Relaxed structures: LaCu2Sb2S2O4

In LaCu2Sb2S2O4, one Cu atom in 6 was replaced by Mn or Zn. All runs used one cell of 33 atoms, in which the atoms and the lattice relaxed.

LaCu2Sb2S2O4 (Fmmm), relaxed in r2SCAN+rVV10:
{"group": "Fmmm", "cell": {"a": 5.391, "b": 5.4, "c": 23.813}, "sites": [["Cu", "8f", 0.25, 0.25, 0.25], ["La", "4a", 0, 0, 0], ["O", "16j", 0.25, 0.25, 0.0656], ["S", "8i", 0, 0, 0.1934], ["Sb", "8i", 0, 0, 0.3915]]}

LaCu2Sb2S2O4 (Fmmm), relaxed in rVV10:
{"group": "Fmmm", "cell": {"a": 5.505, "b": 5.511, "c": 24.211}, "sites": [["Cu", "8f", 0.25, 0.25, 0.25], ["La", "4a", 0, 0, 0], ["O", "16j", 0.25, 0.25, 0.0646], ["S", "8i", 0, 0, 0.1935], ["Sb", "8i", 0, 0, 0.3927]]}

Mn substituting for Cu in LaCu2Sb2S2O4 (Fmmm), 1 in 6, spin-polarized, relaxed in r2SCAN+rVV10:
{"group": "F222", "cell": {"a": 5.422, "b": 16.259, "c": 23.784}, "sites": [["Cu", "4d", 0.25, 0.25, 0.75], ["Cu", "8i", 0.25, 0.0795, 0.25], ["Cu", "8i", 0.25, 0.0814, 0.75], ["La", "4a", 0, 0, 0], ["La", "8f", 0, 0.1669, 0.5], ["Mn", "4c", 0.25, 0.25, 0.25], ["O", "8h", 0.25, 0.25, 0.066], ["O", "8h", 0.25, 0.25, 0.5651], ["O", "16k", 0.2459, 0.0825, 0.5652], ["O", "16k", 0.2464, 0.0842, 0.0656], ["S", "8g", 0, 0, 0.1916], ["S", "16k", 0.0018, 0.166, 0.3063], ["Sb", "8g", 0, 0, 0.3918], ["Sb", "16k", 0.0006, 0.1662, 0.1079]]}

Mn substituting for Cu in LaCu2Sb2S2O4 (Fmmm), 1 in 6, spin-polarized, relaxed in rVV10:
{"group": "F222", "cell": {"a": 5.53, "b": 16.58, "c": 24.137}, "sites": [["Cu", "4d", 0.25, 0.25, 0.75], ["Cu", "8i", 0.25, 0.0799, 0.25], ["Cu", "8i", 0.25, 0.0803, 0.75], ["La", "4a", 0, 0, 0], ["La", "8f", 0, 0.1671, 0.5], ["Mn", "4c", 0.25, 0.25, 0.25], ["O", "8h", 0.25, 0.25, 0.0655], ["O", "8h", 0.25, 0.25, 0.564], ["O", "16k", 0.2433, 0.082, 0.5642], ["O", "16k", 0.2449, 0.0847, 0.0648], ["S", "8g", 0, 0, 0.1909], ["S", "16k", 0.0119, 0.1698, 0.3047], ["Sb", "8g", 0, 0, 0.3926], ["Sb", "16k", 0.0016, 0.1661, 0.1071]]}

Zn substituting for Cu in LaCu2Sb2S2O4 (Fmmm), 1 in 6, relaxed in r2SCAN+rVV10:
{"group": "F222", "cell": {"a": 5.415, "b": 16.251, "c": 23.823}, "sites": [["Cu", "4d", 0.25, 0.25, 0.75], ["Cu", "8i", 0.25, 0.079, 0.25], ["Cu", "8i", 0.25, 0.0824, 0.75], ["La", "4a", 0, 0, 0], ["La", "8f", 0, 0.1667, 0.5], ["O", "8h", 0.25, 0.25, 0.0657], ["O", "8h", 0.25, 0.25, 0.5652], ["O", "16k", 0.2475, 0.0839, 0.0655], ["O", "16k", 0.2477, 0.0829, 0.5653], ["S", "8g", 0, 0, 0.1928], ["S", "16k", 0.0002, 0.1651, 0.3072], ["Sb", "8g", 0, 0, 0.3921], ["Sb", "16k", 0.0007, 0.1666, 0.1079], ["Zn", "4c", 0.25, 0.25, 0.25]]}

Zn substituting for Cu in LaCu2Sb2S2O4 (Fmmm), 1 in 6, relaxed in rVV10:
{"group": "F222", "cell": {"a": 5.525, "b": 16.578, "c": 24.239}, "sites": [["Cu", "4d", 0.25, 0.25, 0.75], ["Cu", "8i", 0.25, 0.0785, 0.25], ["Cu", "8i", 0.25, 0.0831, 0.75], ["La", "4a", 0, 0, 0], ["La", "8f", 0, 0.1667, 0.5], ["O", "8h", 0.25, 0.25, 0.0646], ["O", "8h", 0.25, 0.25, 0.5641], ["O", "16k", 0.2476, 0.0839, 0.0644], ["O", "16k", 0.2477, 0.0828, 0.5642], ["S", "8g", 0, 0, 0.1929], ["S", "16k", 0.0009, 0.1654, 0.3073], ["Sb", "8g", 0, 0, 0.3932], ["Sb", "16k", 0.0008, 0.1667, 0.1068], ["Zn", "4c", 0.25, 0.25, 0.25]]}
